Relaxed structures: InGaAl2O6

Biaxial strain was applied to InGaAl2O6 in the (0001) plane. Positive strain is tensile. The atoms and the rest of the lattice relaxed, so that the only stress is the imposed one.

InGaAl2O6 (R3), -0.5% biaxial strain in the (0001) plane, relaxed in PBE (VASP):
{"group": "R3", "cell": {"a": 5.044, "c": 13.536}, "sites": [["Al", "3a", 0, 0, 0.3525], ["Al", "3a", 0, 0, 0.8483], ["Ga", "3a", 0, 0, 0.1427], ["In", "3a", 0, 0, 0.6318], ["O", "9b", 0.0358, 0.6925, 0.4228], ["O", "9b", 0.0704, 0.3513, 0.9187]]}

InGaAl2O6 (R3), +0.5% biaxial strain in the (0001) plane, relaxed in PBE (VASP):
{"group": "R3", "cell": {"a": 5.095, "c": 13.45}, "sites": [["Al", "3a", 0, 0, 0.151], ["Al", "3a", 0, 0, 0.6472], ["Ga", "3a", 0, 0, 0.8579], ["In", "3a", 0, 0, 0.3689], ["O", "9b", 0.0102, 0.6409, 0.9105], ["O", "9b", 0.0186, 0.4032, 0.4146]]}

InGaAl2O6 (R3), +1% biaxial strain in the (0001) plane, other dimensions held, relaxed in PBE (VASP):
{"group": "R3", "cell": {"a": 5.12, "c": 13.492}, "sites": [["Al", "3a", 0, 0, 0.3529], ["Al", "3a", 0, 0, 0.8492], ["Ga", "3a", 0, 0, 0.1424], ["In", "3a", 0, 0, 0.6315], ["O", "9b", 0.0358, 0.6921, 0.4228], ["O", "9b", 0.0693, 0.3523, 0.9186]]}
